Relaxed structures: GeSb2Te4

Biaxial strain was applied to GeSb2Te4 in the (0001) plane. Positive strain is tensile. Indices refer to the conventional cell of the ordered crystal (R-3m). The atoms and the rest of the lattice relaxed, so that the only stress is the imposed one.

GeSb2Te4 (R-3m), +1.5% biaxial strain in the (0001) plane, relaxed in r2SCAN (VASP):
{"group": "R-3m", "cell": {"a": 4.359, "c": 38.58}, "sites": [["Ge", "3a", 0, 0, 0], ["Sb", "6c", 0, 0, 0.1419], ["Te", "6c", 0, 0, 0.2919], ["Te", "6c", 0, 0, 0.4306]]}

GeSb2Te4 (R-3m), +1.5% biaxial strain in the (0001) plane, relaxed in PBEsol (VASP):
{"group": "R-3m", "cell": {"a": 4.309, "c": 38.103}, "sites": [["Ge", "3a", 0, 0, 0], ["Sb", "6c", 0, 0, 0.1417], ["Te", "6c", 0, 0, 0.2919], ["Te", "6c", 0, 0, 0.4296]]}

GeSb2Te4 (R-3m), +3% biaxial strain in the (0001) plane, relaxed in r2SCAN (VASP):
{"group": "R-3m", "cell": {"a": 4.423, "c": 37.685}, "sites": [["Ge", "3a", 0, 0, 0], ["Sb", "6c", 0, 0, 0.1421], ["Te", "6c", 0, 0, 0.292], ["Te", "6c", 0, 0, 0.4305]]}

GeSb2Te4 (R-3m), +3% biaxial strain in the (0001) plane, relaxed in PBEsol (VASP):
{"group": "R-3m", "cell": {"a": 4.373, "c": 37.069}, "sites": [["Ge", "3a", 0, 0, 0], ["Sb", "6c", 0, 0, 0.1421], ["Te", "6c", 0, 0, 0.2921], ["Te", "6c", 0, 0, 0.4294]]}

GeSb2Te4 (R-3m), +4.5% biaxial strain in the (0001) plane, relaxed in r2SCAN (VASP):
{"group": "R-3m", "cell": {"a": 4.487, "c": 36.824}, "sites": [["Ge", "3a", 0, 0, 0], ["Sb", "6c", 0, 0, 0.1421], ["Te", "6c", 0, 0, 0.2921], ["Te", "6c", 0, 0, 0.4305]]}

GeSb2Te4 (R-3m), +4.5% biaxial strain in the (0001) plane, relaxed in PBEsol (VASP):
{"group": "R-3m", "cell": {"a": 4.437, "c": 36.157}, "sites": [["Ge", "3a", 0, 0, 0], ["Sb", "6c", 0, 0, 0.1421], ["Te", "6c", 0, 0, 0.2921], ["Te", "6c", 0, 0, 0.4295]]}

GeSb2Te4 (R-3m), +4.5% biaxial strain in the (0001) plane, other dimensions held, relaxed in r2SCAN (VASP):
{"group": "R-3m", "cell": {"a": 4.487, "c": 39.254}, "sites": [["Ge", "3a", 0, 0, 0], ["Sb", "6c", 0, 0, 0.1405], ["Te", "6c", 0, 0, 0.292], ["Te", "6c", 0, 0, 0.4313]]}

GeSb2Te4 (R-3m), +4.5% biaxial strain in the (0001) plane, other dimensions held, relaxed in PBEsol (VASP):
{"group": "R-3m", "cell": {"a": 4.437, "c": 38.826}, "sites": [["Ge", "3a", 0, 0, 0], ["Sb", "6c", 0, 0, 0.1405], ["Te", "6c", 0, 0, 0.2918], ["Te", "6c", 0, 0, 0.4303]]}
